Relaxed structures: HfPt2Se6

In HfPt2Se6, every Hf atom was replaced by Mo or Sn. Each began in the structure of HfPt2Se6, and the atoms and the lattice relaxed within its symmetry.

HfPt2Se6 (C2/m), relaxed in r2SCAN+rVV10 (VASP):
{"group": "C2/m", "cell": {"a": 12.364, "b": 3.718, "c": 10.337, "beta": 117.08}, "sites": [["Hf", "2a", 0, 0, 0], ["Pt", "4i", 0.1644, 0.5, 0.3316], ["Se", "4i", 0.0082, 0, 0.2632], ["Se", "4i", 0.1723, 0.5, 0.0876], ["Se", "4i", 0.1825, 0.5, 0.5811]]}

MoPt2Se6 (C2/m), spin-polarized, unstable to distortion according to a learned potential, relaxed in r2SCAN+rVV10 (VASP):
{"group": "C2/m", "cell": {"a": 11.913, "b": 3.625, "c": 10.421, "beta": 114.61}, "sites": [["Mo", "2a", 0, 0, 0], ["Pt", "4i", 0.1681, 0.5, 0.3344], ["Se", "4i", 0.0065, 0, 0.2529], ["Se", "4i", 0.1704, 0.5, 0.092], ["Se", "4i", 0.1738, 0.5, 0.5772]]}

MoPt2Se6 (C2/m), spin-polarized, unstable to distortion according to a learned potential, relaxed in rev-vdW-DF2 (VASP):
{"group": "C2/m", "cell": {"a": 11.88, "b": 3.613, "c": 10.36, "beta": 114.19}, "sites": [["Mo", "2a", 0, 0, 0], ["Pt", "4i", 0.167, 0.5, 0.3331], ["Se", "4i", 0.0027, 0, 0.2511], ["Se", "4i", 0.1711, 0.5, 0.0883], ["Se", "4i", 0.1724, 0.5, 0.5789]]}

SnPt2Se6 (C2/m), relaxed in r2SCAN+rVV10 (VASP):
{"group": "C2/m", "cell": {"a": 11.873, "b": 3.751, "c": 10.39, "beta": 113.6}, "sites": [["Pt", "4i", 0.1687, 0.5, 0.3358], ["Se", "4i", 0.0136, 0, 0.2655], ["Se", "4i", 0.1773, 0.5, 0.5805], ["Se", "4i", 0.1783, 0.5, 0.0982], ["Sn", "2a", 0, 0, 0]]}
